Relaxed structures: Fe3PtNi12

One point defect at a time was put into Fe3PtNi12: Ni-on-Fe antisite (site 1 of 2); Fe-on-Ni antisite (site 4 of 5). The perfect cell has 32 atoms. Its lattice was held, and the atoms relaxed.

Fe3PtNi12 (Pmmm), spin-polarized, relaxed in PBEsol:
{"group": "Pmmm", "cell": {"a": 3.496, "b": 4.99, "c": 9.996}, "sites": [["Fe", "1e", 0, 0.5, 0], ["Fe", "2q", 0, 0, 0.2477], ["Ni", "1a", 0, 0, 0], ["Ni", "1c", 0, 0, 0.5], ["Ni", "2r", 0, 0.5, 0.2436], ["Ni", "4v", 0.5, 0.2437, 0.3676], ["Ni", "4v", 0.5, 0.2501, 0.1223], ["Pt", "1g", 0, 0.5, 0.5]]}

Fe3PtNi12 (Pmmm), spin-polarized, relaxed in r2SCAN:
{"group": "Pmmm", "cell": {"a": 3.519, "b": 5.024, "c": 10.056}, "sites": [["Fe", "1e", 0, 0.5, 0], ["Fe", "2q", 0, 0, 0.2476], ["Ni", "1a", 0, 0, 0], ["Ni", "1c", 0, 0, 0.5], ["Ni", "2r", 0, 0.5, 0.2438], ["Ni", "4v", 0.5, 0.2446, 0.3678], ["Ni", "4v", 0.5, 0.25, 0.1225], ["Pt", "1g", 0, 0.5, 0.5]]}

A neutral Ni-on-Fe antisite (site 1 of 2) in Fe3PtNi12 (Pmmm), 32-atom cell, spin-polarized, relaxed in PBEsol:
{"group": "Fmm2", "cell": {"a": 6.991, "b": 9.98, "c": 19.992}, "sites": [["Fe", "4a", 0, 0, 0.1237], ["Fe", "4a", 0, 0, 0.3771], ["Fe", "4a", 0, 0, 0.8756], ["Fe", "8c", 0, 0.2492, 0.0003], ["Ni", "4a", 0, 0, 0.0001], ["Ni", "4a", 0, 0, 0.2505], ["Ni", "4a", 0, 0, 0.5], ["Ni", "4a", 0, 0, 0.6243], ["Ni", "4a", 0, 0, 0.7502], ["Ni", "8c", 0, 0.2498, 0.3781], ["Ni", "8c", 0, 0.25, 0.1215], ["Ni", "16e", 0.2496, 0.125, 0.5612], ["Ni", "16e", 0.2497, 0.125, 0.9388], ["Ni", "16e", 0.2499, 0.1215, 0.1839], ["Ni", "16e", 0.25, 0.1217, 0.8162], ["Pt", "8c", 0, 0.2493, 0.2494]]}

A neutral Ni-on-Fe antisite (site 1 of 2) in Fe3PtNi12 (Pmmm), 32-atom cell, spin-polarized, relaxed in r2SCAN:
{"group": "Fmm2", "cell": {"a": 7.039, "b": 10.048, "c": 20.111}, "sites": [["Fe", "4a", 0, 0, 0.1231], ["Fe", "4a", 0, 0, 0.3773], ["Fe", "4a", 0, 0, 0.8757], ["Fe", "8c", 0, 0.249, 0.0002], ["Ni", "4a", 0, 0, 0.2505], ["Ni", "4a", 0, 0, 0.5004], ["Ni", "4a", 0, 0, 0.6247], ["Ni", "4a", 0, 0, 0.7501], ["Ni", "4a", 0, 0, 0.9999], ["Ni", "8c", 0, 0.2495, 0.6215], ["Ni", "8c", 0, 0.2496, 0.3778], ["Ni", "16e", 0.2491, 0.1215, 0.6839], ["Ni", "16e", 0.2492, 0.1247, 0.5615], ["Ni", "16e", 0.2499, 0.1219, 0.816], ["Ni", "16e", 0.25, 0.1251, 0.9388], ["Pt", "8c", 0, 0.2486, 0.2491]]}

A neutral Fe-on-Ni antisite (site 4 of 5) in Fe3PtNi12 (Pmmm), 32-atom cell, spin-polarized, relaxed in PBEsol:
{"group": "Fmmm", "cell": {"a": 6.991, "b": 9.98, "c": 19.992}, "sites": [["Fe", "4a", 0, 0, 0], ["Fe", "8c", 0, 0.25, 0.25], ["Fe", "8i", 0, 0, 0.1268], ["Fe", "8i", 0, 0, 0.3739], ["Ni", "4b", 0, 0, 0.5], ["Ni", "8i", 0, 0, 0.2501], ["Ni", "16m", 0, 0.2491, 0.1285], ["Ni", "32p", 0.2496, 0.1251, 0.3112], ["Ni", "32p", 0.2497, 0.1221, 0.4339], ["Pt", "8h", 0, 0.2497, 0]]}

A neutral Fe-on-Ni antisite (site 4 of 5) in Fe3PtNi12 (Pmmm), 32-atom cell, spin-polarized, relaxed in r2SCAN:
{"group": "Fmmm", "cell": {"a": 7.039, "b": 10.048, "c": 20.111}, "sites": [["Fe", "4a", 0, 0, 0], ["Fe", "8c", 0, 0.25, 0.25], ["Fe", "8i", 0, 0, 0.1285], ["Fe", "8i", 0, 0, 0.3742], ["Ni", "4b", 0, 0, 0.5], ["Ni", "8i", 0, 0, 0.2505], ["Ni", "16m", 0, 0.2489, 0.1286], ["Ni", "32p", 0.2495, 0.1251, 0.3113], ["Ni", "32p", 0.2496, 0.1228, 0.0663], ["Pt", "8h", 0, 0.2498, 0.5]]}
